Relaxed structures: GeSiCSn

The amount of B in GeSiCSn was varied, by putting it in place of one C atom (next to 3 Si and 1 Sn) in cells of 48 and 24 atoms. In each cell the atoms and the lattice relaxed.

B substituting for C (next to 3 Si and 1 Sn) in GeSiCSn (Pm), 8.33% B, relaxed in r2SCAN:
48
Lattice="-6.5467 -7.3382 0.0022 -6.5467 7.3382 0.0022 6.5497 0 -9.192" pbc="T T T"
Ge -6.664 0.014 -8.975
Ge -0.117 3.655 -8.978
Ge -0.119 -3.671 -8.936
Ge -0.119 0.002 -8.936
Si 2.16 -3.658 -8.484
Si -4.388 -0.003 -8.505
Si 2.16 -0.011 -8.484
Si 2.158 3.672 -8.507
Si -1.153 5.504 -8.011
Si -1.159 -5.506 -7.914
Si -1.157 -1.835 -7.92
Si -1.159 1.837 -7.914
Ge -4.152 -3.643 -6.198
Ge -4.152 -0.026 -6.198
Ge 2.369 0.031 -6.174
Ge -4.178 3.638 -6.172
C -1.251 -5.481 -5.976
C -1.235 -1.835 -5.984
C -1.251 1.811 -5.976
B -1.267 5.504 -5.998
Si -1.978 -3.672 -5.314
Sn 0.881 -1.835 -5.257
Si -8.538 0.044 -5.283
Si -1.978 0.003 -5.314
Sn -5.688 1.805 -5.259
Sn 0.859 1.864 -5.261
Si -1.992 3.625 -5.285
Sn -5.696 -1.835 -5.244
C -2.087 -3.667 -3.438
C -8.655 0.037 -3.397
C -2.087 -0.002 -3.438
C -2.109 3.633 -3.399
C -5.469 -5.486 -3.084
C -5.455 -1.835 -3.065
C -5.469 1.817 -3.084
C -5.468 5.504 -3.076
Sn -3.207 -5.488 -2.657
Sn -3.204 -1.835 -2.685
Sn -3.207 1.819 -2.657
Sn -3.195 5.504 -2.687
Sn -6.586 -3.663 -2.4
Sn -6.586 -0.006 -2.4
Sn -0.027 0.013 -2.422
Sn -6.574 3.656 -2.42
Ge -3.168 -1.835 -0.061
Ge -9.708 -1.835 -0.037
Ge -9.717 1.845 -0.011
Ge -3.17 1.824 -0.014

B substituting for C (next to 3 Si and 1 Sn) in GeSiCSn (Pm), 8.33% B, relaxed in PBE:
48
Lattice="-6.6146 -7.3783 0.0022 -6.6146 7.3783 0.0022 6.6176 0 -9.2779" pbc="T T T"
Ge -6.742 0.015 -9.054
Ge -0.128 3.674 -9.056
Ge -0.13 -3.691 -9.012
Ge -0.13 0.002 -9.012
Si 2.176 -3.677 -8.572
Si -4.44 -0.003 -8.595
Si 2.176 -0.012 -8.572
Si 2.174 3.692 -8.597
Si -1.168 5.534 -8.068
Si -1.175 -5.536 -7.967
Si -1.174 -1.845 -7.973
Si -1.175 1.847 -7.967
Ge -4.179 -3.656 -6.27
Ge -4.179 -0.034 -6.27
Ge 2.41 0.036 -6.243
Ge -4.205 3.654 -6.241
C -1.268 -5.511 -6.023
C -1.252 -1.845 -6.031
C -1.268 1.822 -6.023
B -1.288 5.534 -6.049
Si -1.986 -3.691 -5.36
Si -1.986 0.002 -5.36
Sn -5.767 -1.845 -5.285
Sn 0.885 -1.845 -5.302
Si -8.614 0.046 -5.329
Sn -5.753 1.811 -5.302
Sn 0.862 1.878 -5.304
Si -1.999 3.643 -5.332
C -2.109 -3.687 -3.476
C -2.109 -0.002 -3.476
C -8.745 0.037 -3.437
C -2.13 3.652 -3.439
C -5.526 -5.516 -3.112
C -5.512 -1.845 -3.095
C -5.526 1.827 -3.112
C -5.525 5.534 -3.106
Sn -3.239 -5.518 -2.69
Sn -3.236 -1.845 -2.72
Sn -3.239 1.828 -2.69
Sn -3.227 5.534 -2.724
Sn -0.031 0.013 -2.45
Sn -6.658 -3.684 -2.427
Sn -6.658 -0.005 -2.427
Sn -6.646 3.676 -2.448
Ge -3.192 -1.845 -0.062
Ge -9.8 -1.845 -0.038
Ge -3.195 1.833 -0.012
Ge -9.81 1.856 -0.01

B substituting for C (next to 3 Si and 1 Sn) in GeSiCSn (Pm), 16.7% B, relaxed in r2SCAN:
24
Lattice="0 7.318 0 -6.566 -3.659 0.0114 -0.0157 -3.659 9.2361" pbc="T T T"
Ge -0.113 0.009 0.218
Ge -0.113 3.65 0.218
Si -4.398 0.004 0.719
Si -4.398 3.655 0.719
Si -1.16 5.489 1.196
Si -1.154 1.83 1.283
Ge -4.171 0.057 3.029
Ge -4.171 3.602 3.029
B -1.303 -1.83 3.206
C -1.25 1.83 3.231
Si -1.99 0.04 3.927
Si -1.99 3.619 3.927
Sn -5.689 -1.83 3.958
Sn -5.771 1.83 3.988
C -2.125 0.033 5.816
C -2.125 3.626 5.816
C -5.493 -1.83 6.139
C -5.49 1.83 6.15
Sn -3.212 -1.83 6.538
Sn -3.248 1.83 6.582
Sn -0.049 -0.007 6.808
Sn -0.049 3.666 6.808
Ge -3.178 -1.83 9.204
Ge -3.197 1.83 9.201

B substituting for C (next to 3 Si and 1 Sn) in GeSiCSn (Pm), 16.7% B, relaxed in PBE:
24
Lattice="0 7.3633 0 -6.6304 -3.6816 0.0122 -0.0169 -3.6816 9.3205" pbc="T T T"
Ge -0.122 0.009 0.226
Ge -0.122 3.672 0.226
Si -4.448 0.003 0.718
Si -4.448 3.679 0.718
Si -1.174 5.522 1.226
Si -1.171 1.841 1.315
Ge -4.2 0.068 3.049
Ge -4.2 3.614 3.049
B -1.322 -1.841 3.243
C -1.265 1.841 3.269
Sn -5.745 -1.841 3.995
Si -2.001 0.041 3.965
Sn -5.838 1.841 4.03
Si -2.001 3.641 3.965
C -2.147 0.034 5.861
C -2.147 3.647 5.861
C -5.547 -1.841 6.193
C -5.544 1.841 6.207
Sn -3.242 -1.841 6.59
Sn -3.278 1.841 6.636
Sn -0.052 -0.006 6.865
Sn -0.052 3.688 6.865
Ge -3.205 -1.841 9.29
Ge -3.221 1.841 9.287
